Relaxed structures: Cu2CdSnO4

In Cu2CdSnO4, every O atom was replaced by S or Se. Each began in the structure of Cu2CdSnO4, and the atoms and the lattice relaxed within its symmetry.

Cu2CdSnO4 (C2), spin-polarized, unstable to distortion according to a learned potential, relaxed in rev-vdW-DF2 (VASP):
{"group": "C2", "cell": {"a": 7.814, "b": 8.206, "c": 5.518, "beta": 134.9}, "sites": [["Cd", "2b", 0, 0.6177, 0.5], ["Cu", "2a", 0, 0.7815, 0], ["Cu", "2b", 0, 0.2232, 0.5], ["O", "4c", 0.2411, 0.2492, 0.986], ["O", "4c", 0.2413, 0.2494, 0.4965], ["Sn", "2a", 0, 0.3804, 0]]}

Cu2CdSnS4 (C2), unstable to distortion according to a learned potential, relaxed in rev-vdW-DF2 (VASP):
{"group": "C2", "cell": {"a": 10.256, "b": 7.504, "c": 7.497, "beta": 90.02}, "sites": [["Cd", "4c", 0.2498, 0.6274, 0.2502], ["Cu", "2a", 0, 0.8765, 0], ["Cu", "2b", 0, 0.3757, 0.5], ["Cu", "4c", 0.25, 0.137, 0.249], ["S", "4c", 0.016, 0.1209, 0.2483], ["S", "4c", 0.0162, 0.6204, 0.7478], ["S", "4c", 0.2381, 0.8731, 0.9971], ["S", "4c", 0.2384, 0.3699, 0.4951], ["Sn", "2a", 0, 0.3754, 0], ["Sn", "2b", 0, 0.8748, 0.5]]}

Cu2CdSnSe4 (C2), relaxed in rev-vdW-DF2 (VASP):
{"group": "C2", "cell": {"a": 7.837, "b": 7.837, "c": 6.666, "beta": 125.98}, "sites": [["Cd", "2b", 0, 0.1245, 0.5], ["Cu", "2a", 0, 0.873, 0], ["Cu", "2b", 0, 0.6231, 0.5], ["Se", "4c", 0.2333, 0.6264, 0.9682], ["Se", "4c", 0.2365, 0.876, 0.4712], ["Sn", "2a", 0, 0.3748, 0]]}
